PtFeF4 (I4/mcm)

The starting structure is that of PbPdF4 (I4/mcm), with Pb replaced by Fe, and Pd replaced by Pt.

VASP relaxed the atoms and the lattice in PBE+U, with PBE PAW potentials (F, Fe_pv, Pt), a 520 eV cutoff, Gaussian smearing of 0.05 eV, U = 5.3 eV on Fe d and 6×6×6 k-points along the computed cell's own vectors. r2SCAN was run once at that geometry, with no U, from the same starting spins. The spins are collinear and spin–orbit coupling is left out, so no moment has an orbital part. An atom's moment is the part within a sphere round it, so the atoms' moments needn't add up to the cell's. In a test, such moments on V to Ni lay typically 0.2 to 0.4 μB from measured ordered moments. In a test, a search of spin orders like the one below ended with antiparallel spins for three in four known antiferromagnets, and with parallel ones for seven in eight ferromagnets.

Computing times, on virtual CPUs of a shared server
Method | k-points | Work | Runs | Total CPU time
PBE+U (VASP) | 6×6×6 | 1 cell of 12 atoms, relaxed | 8 | 2.5 h
r2SCAN (VASP) | 6×6×6 | 1 cell of 12 atoms, fixed geometry | 1 | 50 min
A total includes any relaxation, mostly from another method's geometry, and further runs for band edges, spin states, other properties or references, whose cells and meshes can differ.

A machine-learned potential finds that the relaxed structure, once disturbed, distorts and gains about 30 meV per atom or more. The PBE+U formation energy is against the pure elements, each relaxed by the same method but with no U on Fe. It includes the fitted corrections of Wang et al. (2021) that the Materials Project uses: −0.462 eV for each F and −2.256 eV for each Fe. In a test on known compounds, such values lay typically 0.05 eV per atom from measured enthalpies, and over 0.18 in one case of ten. It doesn't show whether the crystal is stable against other compounds.

The crystal is tetragonal (I4/mcm). Its 12-atom cell in JSON:
{"lattice_angstrom": [[-2.674, 2.674, 5.2748], [2.674, -2.674, 5.2748], [2.674, 2.674, -5.2748]], "species": ["F", "F", "F", "F", "F", "F", "F", "F", "Fe", "Fe", "Pt", "Pt"], "fractional": [[0.9712, 0.4712, 0.1515], [0.6803, 0.1803, 0.1515], [0.0288, 0.5288, 0.8485], [0.5288, 0.6803, 0.5], [0.3197, 0.8197, 0.8485], [0.8197, 0.9712, 0.5], [0.4712, 0.3197, 0.5], [0.1803, 0.0288, 0.5], [0.25, 0.25, 0.0], [0.75, 0.75, 0.0], [0.5, 0.0, 0.5], [0.0, 0.5, 0.5]]}

Spin moments in μB, in the same order of atoms:
PBE+U: 0.00 0.00 0.00 0.00 0.00 0.00 0.00 0.00 3.80 −3.80 0.00 0.00
r2SCAN: 0.00 0.00 0.00 0.00 0.00 0.00 0.00 0.00 3.72 −3.72 0.00 0.00

Property | Method and value
Net spin moment of the 12-atom cell | PBE+U gives 0.00 μB, r2SCAN gives 0.00 μB
Formation energy | PBE+U gives −1.800 eV/atom
Volume | PBE+U gives 12.57 Å³ per atom

In PBE+U the state given has antiparallel spins that cancel, and a gap at the computed k-points. Its spins started with sizes of 5 μB on Fe. The crystal was first relaxed from a start with parallel spins, and two other patterns of signs were then tried at that geometry. The lower lay 7 meV per atom of Fe below the first state, so it was relaxed in its turn and is the one given. The first had parallel spins, with a net moment of 8.00 μB for this cell. So small a difference leaves the true order open. The relaxation kept the symmetry of the atoms and their starting spins. Any distortions of under 0.02 Å were then averaged out.